Relaxed structures: TiSSe

In a sheet of TiSSe, a fraction x of the S atoms was replaced by Te. Every composition used one cell of 9 atoms with 3 of these sites, and the atoms and the in-plane lattice relaxed.

A sheet of Ti3TeS2Se3, relaxed in LDA (GPAW):
9
Lattice="5.133 2.9635 0 -5.133 2.9635 0 0 0 16.0375" pbc="T T F"
Se 0.031 0.018 6.525
Se 1.711 2.928 6.525
Se -1.742 2.981 6.525
Ti -0.049 2.004 8.081
Ti 3.471 2.004 8.081
Ti 1.711 4.883 8.081
S -1.711 0.988 9.445
S 0 3.951 9.445
Te 1.711 0.988 9.892

A sheet of Ti3Te2SSe3, relaxed in LDA (GPAW):
9
Lattice="5.2076 3.0066 0 -5.2076 3.0066 0 0 0 16.1121" pbc="T T F"
Se 0 0.044 6.552
Se -1.774 2.985 6.552
Se 1.774 2.985 6.552
Ti 0 2.077 8.036
Ti -1.673 4.975 8.036
Ti 1.673 4.975 8.036
S 0 4.009 9.431
Te -1.736 1.002 9.875
Te 1.736 1.002 9.875

A sheet of TiTeSe, relaxed in LDA (GPAW):
9
Lattice="5.2964 3.0579 0 -5.2964 3.0579 0 0 0 16.1867" pbc="T T F"
Se 0 0 6.582
Se -1.765 3.058 6.582
Se 1.765 3.058 6.582
Ti -3.531 2.039 8.003
Ti 0 2.039 8.003
Ti 3.531 2.039 8.003
Te -1.765 1.019 9.845
Te 1.765 1.019 9.845
Te 0 4.077 9.845
